Relaxed structures: Ti2MoAl

In Ti2MoAl, every Al atom was replaced by Ni, Cu or Ga. Each began in the structure of Ti2MoAl, and the atoms and the lattice relaxed within its symmetry.

Ti2MoAl (P4/mmm), relaxed in rev-vdW-DF2 (VASP):
{"group": "P4/mmm", "cell": {"a": 3.24, "c": 6.064}, "sites": [["Al", "1d", 0.5, 0.5, 0.5], ["Mo", "1c", 0.5, 0.5, 0], ["Ti", "2g", 0, 0, 0.2352]]}

Ti2MoAl (P4/mmm), relaxed in MS1 (VASP):
{"group": "P4/mmm", "cell": {"a": 3.253, "c": 6.093}, "sites": [["Al", "1d", 0.5, 0.5, 0.5], ["Mo", "1c", 0.5, 0.5, 0], ["Ti", "2g", 0, 0, 0.2347]]}

Ti2MoNi (P4/mmm), relaxed in r2SCAN+SOC (our DFT code):
{"group": "P4/mmm", "cell": {"a": 3.111, "c": 6.021}, "sites": [["Mo", "1c", 0.5, 0.5, 0], ["Ni", "1d", 0.5, 0.5, 0.5], ["Ti", "2g", 0, 0, 0.2523]]}

Ti2MoCu (P4/mmm), relaxed in rev-vdW-DF2 (VASP):
{"group": "P4/mmm", "cell": {"a": 3.176, "c": 5.951}, "sites": [["Cu", "1d", 0.5, 0.5, 0.5], ["Mo", "1c", 0.5, 0.5, 0], ["Ti", "2g", 0, 0, 0.2441]]}

Ti2MoCu (P4/mmm), relaxed in r2SCAN+SOC (our DFT code):
{"group": "P4/mmm", "cell": {"a": 3.176, "c": 5.978}, "sites": [["Cu", "1d", 0.5, 0.5, 0.5], ["Mo", "1c", 0.5, 0.5, 0], ["Ti", "2g", 0, 0, 0.2445]]}

Ti2MoCu (P4/mmm), relaxed in MS1 (VASP):
{"group": "P4/mmm", "cell": {"a": 3.179, "c": 5.965}, "sites": [["Cu", "1d", 0.5, 0.5, 0.5], ["Mo", "1c", 0.5, 0.5, 0], ["Ti", "2g", 0, 0, 0.246]]}

Ti2MoCu (P4/mmm), relaxed in HSE06 (our DFT code):
{"group": "P4/mmm", "cell": {"a": 3.178, "c": 6.012}, "sites": [["Cu", "1d", 0.5, 0.5, 0.5], ["Mo", "1c", 0.5, 0.5, 0], ["Ti", "2g", 0, 0, 0.2384]]}

Ti2MoCu (P4/mmm), relaxed in WC (SIESTA):
{"group": "P4/mmm", "cell": {"a": 3.16, "c": 5.935}, "sites": [["Cu", "1d", 0.5, 0.5, 0.5], ["Mo", "1c", 0.5, 0.5, 0], ["Ti", "2g", 0, 0, 0.2453]]}

Ti2MoGa (P4/mmm), relaxed in rev-vdW-DF2 (VASP):
{"group": "P4/mmm", "cell": {"a": 3.242, "c": 5.942}, "sites": [["Ga", "1d", 0.5, 0.5, 0.5], ["Mo", "1c", 0.5, 0.5, 0], ["Ti", "2g", 0, 0, 0.2409]]}

Ti2MoGa (P4/mmm), relaxed in r2SCAN+SOC (our DFT code):
{"group": "P4/mmm", "cell": {"a": 3.247, "c": 5.967}, "sites": [["Ga", "1d", 0.5, 0.5, 0.5], ["Mo", "1c", 0.5, 0.5, 0], ["Ti", "2g", 0, 0, 0.2403]]}

Ti2MoGa (P4/mmm), relaxed in MS1 (VASP):
{"group": "P4/mmm", "cell": {"a": 3.26, "c": 5.943}, "sites": [["Ga", "1d", 0.5, 0.5, 0.5], ["Mo", "1c", 0.5, 0.5, 0], ["Ti", "2g", 0, 0, 0.2411]]}

Ti2MoGa (P4/mmm), relaxed in HSE06 (our DFT code):
{"group": "P4/mmm", "cell": {"a": 3.241, "c": 5.985}, "sites": [["Ga", "1d", 0.5, 0.5, 0.5], ["Mo", "1c", 0.5, 0.5, 0], ["Ti", "2g", 0, 0, 0.2366]]}

Ti2MoCu (P4/mmm), held on the lattice of Ti2MoAl, relaxed in r2SCAN (our DFT code):
{"group": "P4/mmm", "cell": {"a": 3.248, "c": 6.084}, "sites": [["Cu", "1d", 0.5, 0.5, 0.5], ["Mo", "1c", 0.5, 0.5, 0], ["Ti", "2g", 0, 0, 0.2407]]}

Ti2MoCu (P4/mmm), held on the lattice of Ti2MoAl, relaxed in PBEsol (our DFT code):
{"group": "P4/mmm", "cell": {"a": 3.222, "c": 6.041}, "sites": [["Cu", "1d", 0.5, 0.5, 0.5], ["Mo", "1c", 0.5, 0.5, 0], ["Ti", "2g", 0, 0, 0.241]]}

Ti2MoCu (P4/mmm), held on the lattice of Ti2MoAl, relaxed in rev-vdW-DF2 (VASP):
{"group": "P4/mmm", "cell": {"a": 3.24, "c": 6.063}, "sites": [["Cu", "1d", 0.5, 0.5, 0.5], ["Mo", "1c", 0.5, 0.5, 0], ["Ti", "2g", 0, 0, 0.2405]]}

Ti2MoCu (P4/mmm), held on the lattice of Ti2MoAl, relaxed in r2SCAN+SOC (our DFT code):
{"group": "P4/mmm", "cell": {"a": 3.248, "c": 6.084}, "sites": [["Cu", "1d", 0.5, 0.5, 0.5], ["Mo", "1c", 0.5, 0.5, 0], ["Ti", "2g", 0, 0, 0.2409]]}

Ti2MoCu (P4/mmm), held on the lattice of Ti2MoAl, relaxed in MS1 (VASP):
{"group": "P4/mmm", "cell": {"a": 3.253, "c": 6.095}, "sites": [["Cu", "1d", 0.5, 0.5, 0.5], ["Mo", "1c", 0.5, 0.5, 0], ["Ti", "2g", 0, 0, 0.242]]}

Ti2MoCu (P4/mmm), held on the lattice of Ti2MoAl, relaxed in HSE06 (our DFT code):
{"group": "P4/mmm", "cell": {"a": 3.241, "c": 6.084}, "sites": [["Cu", "1d", 0.5, 0.5, 0.5], ["Mo", "1c", 0.5, 0.5, 0], ["Ti", "2g", 0, 0, 0.2358]]}

Ti2MoCu (P4/mmm), held on the lattice of Ti2MoAl, relaxed in WC (SIESTA):
{"group": "P4/mmm", "cell": {"a": 3.232, "c": 6.078}, "sites": [["Cu", "1d", 0.5, 0.5, 0.5], ["Mo", "1c", 0.5, 0.5, 0], ["Ti", "2g", 0, 0, 0.2408]]}
